Crystal record: PtTeSeS3 (P-1)

PtTeSeS3 was modelled from PtTeSe4 (P-1) by replacing 75% of the Se by S in an ordered pattern.

How was it computed?
The geometry is from r2SCAN+rVV10 (our DFT code, 500 eV cutoff) under symmetry constraints. Single-point runs followed with the hybrid HSE06 (our DFT code) and the hybrid B1WC (VASP). Values from rVV10 (our DFT code) follow a separate relaxation.

Computing times, on virtual CPUs of a shared AMD EPYC server
Method | k-points | One run
r2SCAN+rVV10 (our DFT code) | 4×4×4 | 67 s on 2 CPUs
rVV10 (our DFT code) | 4×4×4 | 86 s on 1 CPU
r2SCAN (our DFT code) | 4×4×4 | 61 s on 1 CPU
B1WC (VASP) | 3×2×2 | not given
HSE06 (our DFT code) | 3×2×2 | 80 s on 1 CPU
One run is the wall time to compute the 12-atom cell from scratch, at fixed geometry with those k-points, plus any analysis of its bands, orbitals and charges, which differs between methods.

The B1WC k-mesh misses a band edge, which was reached by a step of 0.47 eV along the r2SCAN+rVV10 bands. Spin-orbit coupling is left out of the properties listed below, though the crystal holds Pt and Te. The formation energy's elemental references include the S8 molecule. B1WC is a global hybrid on the Wu-Cohen GGA, made for ferroelectric oxides.

What does the calculation predict?
Property | r2SCAN+rVV10 | HSE06 | rVV10 | B1WC
Band gap (eV) | 0.23 | 0.62 | 0.12 | 0.85
Formation energy (eV/atom) | −0.184 | n/a | −0.176 | n/a
Volume per atom (Å³) | 22.59 | n/a | 23.43 | n/a
Bulk modulus (GPa) | 36 | n/a | 38 | n/a
Shear modulus (GPa) | 19 | n/a | 16 | n/a

What is known of its stability?
At 0 K, rVV10 finds no imaginary vibration at the zone centre.

Where are the atoms?
data_PtTeSeS3
_symmetry_space_group_name_H-M 'P-1'
_symmetry_Int_Tables_number 2
_cell_length_a 6.139
_cell_length_b 7.37
_cell_length_c 7.376
_cell_angle_alpha 60.15
_cell_angle_beta 88.84
_cell_angle_gamma 71.74
loop_
_atom_site_label
_atom_site_fract_x
_atom_site_fract_y
_atom_site_fract_z
S1 0.7492 0.2365 0.1116
S2 0.2515 0.2666 0.3855
Se1 0.2642 0.2292 0.8571
S3 0.2262 0.7398 0.3501
Te1 0 0 0.5
Te2 0 0.5 0
Pt1 0 0 0
Pt2 0 0.5 0.5

Pt has 4 S at 2.40 to 2.41 and 2 Se at 2.54 Å.